Relaxed structures: PdNi2

Films of PdNi2 with (11-20) faces were cut to different thicknesses. Each has the bulk's composition, and bare surfaces. Indices refer to the conventional cell of the ordered crystal (P-3m1). On the cubic axes of the simpler crystal in which Ni and Pd aren't told apart, (11-20) is of the type {110}. The in-plane lattice was held at the bulk's, and all atoms relaxed.

The (11-20) surface of PdNi2 (P-3m1), 4.0 Å film, spin-polarized, relaxed in PBE:
9
Lattice="6.2612 0 0 0 4.5749 0 0 0 15.6413" pbc="T T F"
Pd 3.131 2.287 6.433
Ni 0.947 0.753 6.685
Ni 5.314 3.822 6.685
Pd 3.131 0 7.821
Ni 5.232 1.556 7.821
Ni 1.029 3.019 7.821
Ni 0.947 0.753 8.956
Ni 5.314 3.822 8.956
Pd 3.131 2.287 9.209

The (11-20) surface of PdNi2 (P-3m1), 5.3 Å film, spin-polarized, relaxed in PBE:
12
Lattice="6.2612 0 0 0 4.5749 0 0 0 16.9619" pbc="T T F"
Pd 3.131 2.287 6.387
Ni 0.963 0.735 6.764
Ni 5.298 3.84 6.764
Pd 3.131 0 7.772
Ni 5.26 1.573 7.789
Ni 1.002 3.002 7.789
Ni 1.002 0.714 9.173
Pd 3.131 2.287 9.19
Ni 5.26 3.861 9.173
Ni 5.298 1.553 10.198
Ni 0.963 3.022 10.198
Pd 3.131 0 10.575

The (11-20) surface of PdNi2 (P-3m1), 6.6 Å film, spin-polarized, relaxed in PBE:
15
Lattice="6.2612 0 0 0 4.5749 0 0 0 18.2826" pbc="T T F"
Pd 3.131 2.287 6.395
Ni 0.953 0.744 6.763
Ni 5.308 3.831 6.763
Pd 3.131 0 7.729
Ni 5.254 1.554 7.824
Ni 1.007 3.021 7.824
Ni 0.956 0.768 9.141
Pd 3.131 2.287 9.141
Ni 5.306 3.807 9.141
Ni 5.254 1.554 10.459
Ni 1.007 3.021 10.459
Pd 3.131 0 10.554
Ni 0.953 0.744 11.52
Ni 5.308 3.831 11.52
Pd 3.131 2.287 11.887
